La2NiCdO6 (R-3)

This crystal was modelled from La2NiZnO6 (R-3) by replacing Zn by Cd.

Method
Structure relaxed by r2SCAN in the program VASP. Also run on that structure: the hybrid HSE06 (VASP). Relaxed separately: PBEsol (VASP).

Computing times, on virtual CPUs of a shared Intel Xeon server
Method | k-points | One run
r2SCAN (VASP) | 6×6×6 | 14 min on 8 CPUs
PBEsol (VASP) | 6×6×6 | 3.2 min on 1 CPU
rSCAN (VASP) | 6×6×6 | 7.4 min on 2 CPUs
HSE06 (VASP) | 3×3×3 | 17 min on 2 CPUs
One run is the wall time to compute the 10-atom cell from scratch, at fixed geometry with those k-points, plus any analysis of its bands, orbitals and charges, which differs between methods.

The properties listed below are for a state with no moment on Ni.

Structure
{"space_group": "R-3 (No. 148, hexagonal axes)", "abc_angstrom": [5.757, 5.757, 13.248], "angles": [90, 90, 120], "sites": [["O", "18f", 0.2331, 0.2943, 0.0813], ["Ni", "3a", 0, 0, 0], ["Cd", "3b", 0, 0, 0.5], ["La", "6c", 0, 0, 0.2431]]}

La has 6 O at 2.39 to 2.64 Å; Cd has 6 O at 2.23 Å; Ni has 6 O at 1.89 Å.

Properties
Property | r2SCAN | HSE06 | PBEsol
Band gap (eV) | 1.50 | 2.33 | 1.21
Formation energy (eV/atom) | −2.454 | n/a | −2.243
Volume per atom (Å³) | 12.67 | n/a | 12.47
Harmonic-mean electron mass (m_e) | 2.201 | n/a | n/a
Harmonic-mean hole mass (m_e) | 1.80 | n/a | n/a

In r2SCAN the gap is indirect; the valence edge is mainly O p; the conduction edge is mainly Ni d and O p. Local-orbital LDA in the program CP2K disagrees on the harmonic-mean electron mass, giving 3.012 m_e. r2SCAN in the program GPAW has no result, as it didn't converge within the allowed steps.

Stability
At 0 K, the machine-learned potential CHGNet 0.3.0 finds no imaginary vibration in a supercell of 80 atoms.